Relaxed structures: BaZrTe6

Sheets with different numbers of (001) layers were taken from layered BaZrTe6, stacked as in the bulk. Indices refer to the conventional cell of the ordered crystal (Amm2). Each sheet stands free in vacuum, and its atoms and in-plane lattice relaxed.

A sheet of BaZrTe6 (Amm2), 1 layer, relaxed in PBE+D3(BJ):
8
Lattice="4.3349 0 0 0 4.3349 0 0 0 22.5689" pbc="T T F"
Te 0 0 6.529
Te 2.167 2.167 6.528
Ba 2.167 0 9.416
Te 0 2.167 10.912
Te 2.167 0 12.906
Zr 0 2.167 13.848
Te 0 0 16.051
Te 2.167 2.167 16.051

A sheet of BaZrTe6 (Amm2), 2 layers, relaxed in PBE+D3(BJ):
16
Lattice="4.3213 0 0 0 4.3306 0 0 0 35.5825" pbc="T T F"
Te 0 0 6.52
Te 2.161 2.165 6.523
Ba 2.161 0 9.413
Te 0 2.165 10.911
Te 2.161 0 12.907
Zr 0 2.165 13.85
Te 0 0 16.062
Te 2.161 2.165 16.068
Te 0 2.165 19.539
Te 2.161 0 19.581
Ba 2.161 2.165 22.414
Te 0 0 23.92
Te 2.161 2.165 25.909
Zr 0 0 26.851
Te 2.161 0 29.063
Te 0 2.165 29.06
